Relaxed structures: W2TeMoO12

Hydrostatic pressure was applied to W2TeMoO12. The atoms and the lattice relaxed at each pressure.

W2TeMoO12 (Pmmm), at 1.5 GPa, relaxed in PBEsol (VASP):
{"group": "Pmmm", "cell": {"a": 3.789, "b": 7.572, "c": 7.576}, "sites": [["Mo", "1a", 0, 0, 0], ["O", "1b", 0.5, 0, 0], ["O", "1d", 0.5, 0, 0.5], ["O", "1f", 0.5, 0.5, 0], ["O", "1h", 0.5, 0.5, 0.5], ["O", "2m", 0, 0.2492, 0], ["O", "2n", 0, 0.2503, 0.5], ["O", "2q", 0, 0, 0.2491], ["O", "2r", 0, 0.5, 0.2499], ["Te", "1c", 0, 0, 0.5], ["W", "1e", 0, 0.5, 0], ["W", "1g", 0, 0.5, 0.5]]}

W2TeMoO12 (Pmmm), at 3 GPa, relaxed in PBEsol (VASP):
{"group": "Pmmm", "cell": {"a": 3.781, "b": 7.556, "c": 7.56}, "sites": [["Mo", "1a", 0, 0, 0], ["O", "1b", 0.5, 0, 0], ["O", "1d", 0.5, 0, 0.5], ["O", "1f", 0.5, 0.5, 0], ["O", "1h", 0.5, 0.5, 0.5], ["O", "2m", 0, 0.2491, 0], ["O", "2n", 0, 0.2502, 0.5], ["O", "2q", 0, 0, 0.2491], ["O", "2r", 0, 0.5, 0.2499], ["Te", "1c", 0, 0, 0.5], ["W", "1e", 0, 0.5, 0], ["W", "1g", 0, 0.5, 0.5]]}

W2TeMoO12 (Pmmm), at 4.5 GPa, relaxed in PBEsol (VASP):
{"group": "Pmmm", "cell": {"a": 3.774, "b": 7.54, "c": 7.545}, "sites": [["Mo", "1a", 0, 0, 0], ["O", "1b", 0.5, 0, 0], ["O", "1d", 0.5, 0, 0.5], ["O", "1f", 0.5, 0.5, 0], ["O", "1h", 0.5, 0.5, 0.5], ["O", "2m", 0, 0.2491, 0], ["O", "2n", 0, 0.2501, 0.5], ["O", "2q", 0, 0, 0.2491], ["O", "2r", 0, 0.5, 0.2499], ["Te", "1c", 0, 0, 0.5], ["W", "1e", 0, 0.5, 0], ["W", "1g", 0, 0.5, 0.5]]}
